Relaxed structures: Pd2B

Superlattices of Pd2B and Pt2B were built with (100) interfaces. Each has n planes of Pd and then n of Pt, and n was varied. Each stands free: its atoms and lattice relaxed, so the two kinds of layer share one in-plane lattice. The two pure crystals are given unstrained, in the same structure.

Pd2B (Pnnm), relaxed in mBEEF (VASP):
{"group": "Pnnm", "cell": {"a": 4.704, "b": 5.108, "c": 3.122}, "sites": [["B", "2a", 0, 0, 0], ["Pd", "4g", 0.2433, 0.8428, 0.5]]}

Pd2B (Pnnm), relaxed in HSE06 (our DFT code):
{"group": "Pnnm", "cell": {"a": 4.727, "b": 5.117, "c": 3.115}, "sites": [["B", "2a", 0, 0, 0], ["Pd", "4g", 0.244, 0.8432, 0.5]]}

PdPtB (Pmn21), 1 + 1 superlattice, relaxed in PBEsol (our DFT code):
{"group": "Pmn2_1", "cell": {"a": 3.189, "b": 4.465, "c": 5.341}, "sites": [["B", "2a", 0, 0.7625, 0.0002], ["Pd", "2a", 0, 0.4999, 0.3398], ["Pt", "2a", 0, 0.003, 0.66]]}

PdPtB (Pmn21), 1 + 1 superlattice, relaxed in mBEEF (VASP):
{"group": "Pmn2_1", "cell": {"a": 3.189, "b": 4.433, "c": 5.364}, "sites": [["B", "2a", 0, 0.7661, 0.9999], ["Pd", "2a", 0, 0.4976, 0.3392], ["Pt", "2a", 0, 0.0049, 0.6609]]}

PdPtB (Pmn21), 1 + 1 superlattice, relaxed in HSE06 (our DFT code):
{"group": "Pmn2_1", "cell": {"a": 3.182, "b": 4.555, "c": 5.296}, "sites": [["B", "2a", 0, 0.7632, 0.0004], ["Pd", "2a", 0, 0.4968, 0.3402], ["Pt", "2a", 0, 0.0065, 0.6594]]}

PdPtB (P2/m), 2 + 2 superlattice, relaxed in PBEsol (our DFT code):
{"group": "P2/m", "cell": {"a": 5.337, "b": 3.178, "c": 8.96, "beta": 90.03}, "sites": [["B", "1e", 0.5, 0.5, 0], ["B", "1h", 0.5, 0.5, 0.5], ["B", "2m", 0.0002, 0, 0.2456], ["Pd", "2m", 0.342, 0, 0.3757], ["Pd", "2n", 0.1627, 0.5, 0.624], ["Pt", "2m", 0.3391, 0, 0.875], ["Pt", "2n", 0.1584, 0.5, 0.1273]]}

Pt2B (Pnnm), relaxed in mBEEF (VASP):
{"group": "Pnnm", "cell": {"a": 4.119, "b": 5.631, "c": 3.277}, "sites": [["B", "2a", 0, 0, 0], ["Pt", "4g", 0.2483, 0.8351, 0.5]]}

Pt2B (Pnnm), relaxed in HSE06 (our DFT code):
{"group": "Pnnm", "cell": {"a": 4.342, "b": 5.525, "c": 3.238}, "sites": [["B", "2a", 0, 0, 0], ["Pt", "4g", 0.2458, 0.8364, 0.5]]}
